Relaxed structures: Sr2PdO3

In Sr2PdO3, every Sr atom was replaced by Ca, Ba or Pb. Each began in the structure of Sr2PdO3, and the atoms and the lattice relaxed within its symmetry.

Sr2PdO3 (Immm), relaxed in LDA (SIESTA):
{"group": "Immm", "cell": {"a": 3.469, "b": 3.938, "c": 12.609}, "sites": [["O", "2d", 0, 0.5, 0], ["O", "4i", 0, 0, 0.1603], ["Pd", "2a", 0, 0, 0], ["Sr", "4i", 0, 0, 0.3526]]}

Ca2PdO3 (Immm), unstable to distortion according to a learned potential, relaxed in PBE (VASP):
{"group": "Immm", "cell": {"a": 3.335, "b": 3.953, "c": 12.325}, "sites": [["Ca", "4i", 0, 0, 0.3507], ["O", "2d", 0, 0.5, 0], ["O", "4i", 0, 0, 0.1657], ["Pd", "2a", 0, 0, 0]]}

Ca2PdO3 (Immm), unstable to distortion according to a learned potential, relaxed in LDA (SIESTA):
{"group": "Immm", "cell": {"a": 3.214, "b": 3.865, "c": 12.069}, "sites": [["Ca", "4i", 0, 0, 0.3504], ["O", "2d", 0, 0.5, 0], ["O", "4i", 0, 0, 0.1657], ["Pd", "2a", 0, 0, 0]]}

Ba2PdO3 (Immm), relaxed in PBE (VASP):
{"group": "Immm", "cell": {"a": 3.872, "b": 4.134, "c": 13.367}, "sites": [["Ba", "4i", 0, 0, 0.3546], ["O", "2d", 0, 0.5, 0], ["O", "4i", 0, 0, 0.1553], ["Pd", "2a", 0, 0, 0]]}

Ba2PdO3 (Immm), relaxed in LDA (SIESTA):
{"group": "Immm", "cell": {"a": 3.779, "b": 4.036, "c": 13.096}, "sites": [["Ba", "4i", 0, 0, 0.3544], ["O", "2d", 0, 0.5, 0], ["O", "4i", 0, 0, 0.155], ["Pd", "2a", 0, 0, 0]]}

Pb2PdO3 (Immm), unstable to distortion according to a learned potential, relaxed in LDA (SIESTA):
{"group": "Immm", "cell": {"a": 3.498, "b": 3.994, "c": 12.9}, "sites": [["O", "2d", 0, 0.5, 0], ["O", "4i", 0, 0, 0.157], ["Pb", "4i", 0, 0, 0.3517], ["Pd", "2a", 0, 0, 0]]}

Ca2PdO3 (Immm), held on the lattice of Sr2PdO3, relaxed in PBE (VASP):
{"group": "Immm", "cell": {"a": 3.585, "b": 4.032, "c": 12.888}, "sites": [["Ca", "4i", 0, 0, 0.3508], ["O", "2d", 0, 0.5, 0], ["O", "4i", 0, 0, 0.1632], ["Pd", "2a", 0, 0, 0]]}

Ca2PdO3 (Immm), held on the lattice of Sr2PdO3, relaxed in LDA (SIESTA):
{"group": "Immm", "cell": {"a": 3.468, "b": 3.938, "c": 12.61}, "sites": [["Ca", "4i", 0, 0, 0.3508], ["O", "2d", 0, 0.5, 0], ["O", "4i", 0, 0, 0.163], ["Pd", "2a", 0, 0, 0]]}
